Crystal record: CoPt3Ni2 (C2/m)

The starting structure is that of NiPt (R-3m), with 1/3 of the Ni replaced by Co in one ordered arrangement.

How was it computed?
Structure relaxed by PBEsol in the program VASP. Relaxed separately: the machine-learned potential SevenNet-l3i5.

Computing times, on virtual CPUs of a shared Intel Xeon server
Method | k-points | One run
PBEsol (VASP) | 15×15×6 | 2.3 min on 12 CPUs
SevenNet-l3i5 | n/a | under 1 s on 1 CPU
One run is the wall time to compute the 6-atom cell from scratch, at fixed geometry with those k-points, plus any analysis of its bands, orbitals and charges, which differs between methods.

The density of states is a broadened average over interpolated bands, and can be 20% or more from the value at the Fermi level itself. Bulk CoPt3Ni2 was computed with parallel spins. At its relaxed geometry under PBEsol, one antiparallel start ends about 100 meV per magnetic atom higher, and no other order was tried.

Where are the atoms?
data_CoPt3Ni2
_symmetry_space_group_name_H-M 'C2/m'
_symmetry_Int_Tables_number 12
_cell_length_a 8.551
_cell_length_b 2.674
_cell_length_c 7.478
_cell_angle_alpha 90
_cell_angle_beta 113.92
_cell_angle_gamma 90
loop_
_atom_site_label
_atom_site_fract_x
_atom_site_fract_y
_atom_site_fract_z
Co1 0 0.5 0
Ni1 0.1649 0 0.3303
Pt1 0.1664 0 0.8333
Pt2 0 0.5 0.5

What does the calculation predict?
Formation energy (eV/atom): PBEsol gives −0.043, SevenNet-l3i5 gives −0.032
Spin moment per atom (μB): PBEsol gives 0.69
Volume per atom (Å³): PBEsol gives 13.02, SevenNet-l3i5 gives 13.58
Bulk modulus (GPa): SevenNet-l3i5 gives 223
Density of states at E_F (states/eV per atom): PBEsol gives 1.24

It has no band gap in PBEsol, and the states at the Fermi level are mainly Ni d, Pt d and Co d.

What is known of its stability?
At 0 K, SevenNet-l3i5 finds no imaginary vibration in a supercell of 48 atoms.